Relaxed structures: N3Cl

In N3Cl at 4 GPa, every Cl atom was replaced by Br or I. Each began in the structure of N3Cl, and the atoms and the lattice relaxed at 4 GPa within its symmetry.

N3Cl (Cmc21), at 4 GPa, relaxed in LDA (SIESTA):
{"group": "Cmc2_1", "cell": {"a": 5.076, "b": 11.015, "c": 3.623}, "sites": [["Cl", "4a", 0, 0.4034, 0.5298], ["N", "4a", 0, 0.084, 0.4558], ["N", "4a", 0, 0.1791, 0.5969], ["N", "4a", 0, 0.2716, 0.8047]]}

N3Br (Cmc21), at 4 GPa, relaxed in HSE06+D3 (VASP):
{"group": "Cmc2_1", "cell": {"a": 5.508, "b": 11.488, "c": 3.883}, "sites": [["Br", "4a", 0, 0.401, 0.5207], ["N", "4a", 0, 0.0923, 0.4641], ["N", "4a", 0, 0.1779, 0.6074], ["N", "4a", 0, 0.2643, 0.7951]]}

N3Br (Cmc21), at 4 GPa, relaxed in rev-vdW-DF2 (VASP):
{"group": "Cmc2_1", "cell": {"a": 5.396, "b": 11.453, "c": 3.799}, "sites": [["Br", "4a", 0, 0.4052, 0.5113], ["N", "4a", 0, 0.0913, 0.4571], ["N", "4a", 0, 0.1776, 0.6106], ["N", "4a", 0, 0.2634, 0.8083]]}

N3Br (Cmc21), at 4 GPa, relaxed in r2SCAN+D3(BJ) (VASP):
{"group": "Cmc2_1", "cell": {"a": 5.388, "b": 11.471, "c": 3.812}, "sites": [["Br", "4a", 0, 0.4029, 0.5159], ["N", "4a", 0, 0.0913, 0.4597], ["N", "4a", 0, 0.1775, 0.6081], ["N", "4a", 0, 0.2633, 0.8036]]}

N3Br (Cmc21), at 4 GPa, relaxed in LDA (SIESTA):
{"group": "Cmc2_1", "cell": {"a": 5.224, "b": 11.297, "c": 3.713}, "sites": [["Br", "4a", 0, 0.4064, 0.5109], ["N", "4a", 0, 0.0865, 0.4524], ["N", "4a", 0, 0.1764, 0.6091], ["N", "4a", 0, 0.2647, 0.8149]]}

N3I (Cmc21), at 4 GPa, relaxed in HSE06+D3 (VASP):
{"group": "Cmc2_1", "cell": {"a": 5.735, "b": 12.063, "c": 3.95}, "sites": [["I", "4a", 0, 0.4013, 0.5021], ["N", "4a", 0, 0.0935, 0.4696], ["N", "4a", 0, 0.1743, 0.617], ["N", "4a", 0, 0.2563, 0.7986]]}

N3I (Cmc21), at 4 GPa, relaxed in rev-vdW-DF2 (VASP):
{"group": "Cmc2_1", "cell": {"a": 5.593, "b": 12.069, "c": 3.908}, "sites": [["I", "4a", 0, 0.4032, 0.4942], ["N", "4a", 0, 0.0924, 0.4613], ["N", "4a", 0, 0.1728, 0.6202], ["N", "4a", 0, 0.2536, 0.8116]]}

N3I (Cmc21), at 4 GPa, relaxed in r2SCAN+D3(BJ) (VASP):
{"group": "Cmc2_1", "cell": {"a": 5.613, "b": 12.054, "c": 3.923}, "sites": [["I", "4a", 0, 0.4028, 0.4974], ["N", "4a", 0, 0.093, 0.4644], ["N", "4a", 0, 0.1737, 0.6186], ["N", "4a", 0, 0.2547, 0.8069]]}

N3I (Cmc21), at 4 GPa, relaxed in LDA (SIESTA):
{"group": "Cmc2_1", "cell": {"a": 5.386, "b": 11.919, "c": 3.891}, "sites": [["I", "4a", 0, 0.4034, 0.4929], ["N", "4a", 0, 0.0884, 0.4562], ["N", "4a", 0, 0.1713, 0.62], ["N", "4a", 0, 0.2537, 0.8183]]}
